Crystal record: Ag4ZnCdO8 (F-43m)

This crystal was modelled from Cu2ZnO4 (Fd-3m) by replacing 50% of the Zn by Cd in an ordered pattern, then replacing Cu by Ag.

We optimised the atoms and lattice with plane-wave r2SCAN in VASP, keeping the symmetry. For comparison we relaxed it with PBEsol (VASP) and the machine-learned potential SevenNet-l3i5.

Computing times, on virtual CPUs of a shared AMD EPYC server
Method | k-points | One run
r2SCAN (VASP) | 7×7×7 | 3.2 min on 8 CPUs
PBEsol (VASP) | 7×7×7 | 1.8 min on 2 CPUs
v2-sregTM (VASP) | 7×7×7 | 4 min on 4 CPUs
rSCAN (VASP) | 7×7×7 | 4.6 min on 4 CPUs
HSE06 (VASP) | 4×4×4 | 33 min on 16 CPUs
SevenNet-l3i5 | n/a | under 1 s on 1 CPU
One run is the wall time to compute the 14-atom cell from scratch, at fixed geometry with those k-points, plus any analysis of its bands, orbitals and charges, which differs between methods.

A machine-learned potential finds that this structure, once disturbed, distorts and gains at least 117 meV per atom. Optical values are for the mean permittivity over polarisations, from direct transitions, broadened by 0.1 eV or more, and lack excitons, local fields and phonons. They have a k-mesh of their own (10×10×10), which can leave them a few per cent off. Free electrons have Gaussian fillings of 0.2 eV here, and an assumed damping of 0.1 eV. In tests on known metals, the reflectance of orange or red light was typically 5 points off, but up to 30 in coloured ones such as copper and gold. In tests on known crystals, the index and extinction at 193 nm were typically 0.1 off, and at times 0.6. The density of states is a broadened average over interpolated bands, and can be 20% or more from the value at the Fermi level itself.

data_Ag4ZnCdO8
_symmetry_space_group_name_H-M 'F-43m'
_symmetry_Int_Tables_number 216
_cell_length_a 9.008
_cell_length_b 9.008
_cell_length_c 9.008
_cell_angle_alpha 90
_cell_angle_beta 90
_cell_angle_gamma 90
loop_
_atom_site_label
_atom_site_fract_x
_atom_site_fract_y
_atom_site_fract_z
O1 0.1411 0.1411 0.1411
O2 0.1215 0.1215 0.6215
Ag1 0.1221 0.1221 0.3779
Cd1 0 0 0
Zn1 0.25 0.25 0.75

Property | Method and value
Formation energy (eV/atom) | r2SCAN gives −0.282, PBEsol gives −0.254, SevenNet-l3i5 gives −0.168
Volume per atom (Å³) | r2SCAN gives 13.05, PBEsol gives 12.88, SevenNet-l3i5 gives 13.67
Reflectance at 589 nm (%) | r2SCAN gives 50.3, PBEsol gives 50.9
Refractive index at 589 nm | r2SCAN gives 3.07, PBEsol gives 2.80
Extinction coefficient at 193 nm | r2SCAN gives 0.49, PBEsol gives 0.57
Density of states within 0.4 eV of E_F (states/eV per atom) | r2SCAN gives 0.93, PBEsol gives 0.93

It has no band gap in r2SCAN, and the states at the Fermi level are mainly O p and Ag d.

At 0 K, SevenNet-l3i5 finds it unstable, with imaginary vibration at the zone centre (down to 145i cm⁻¹).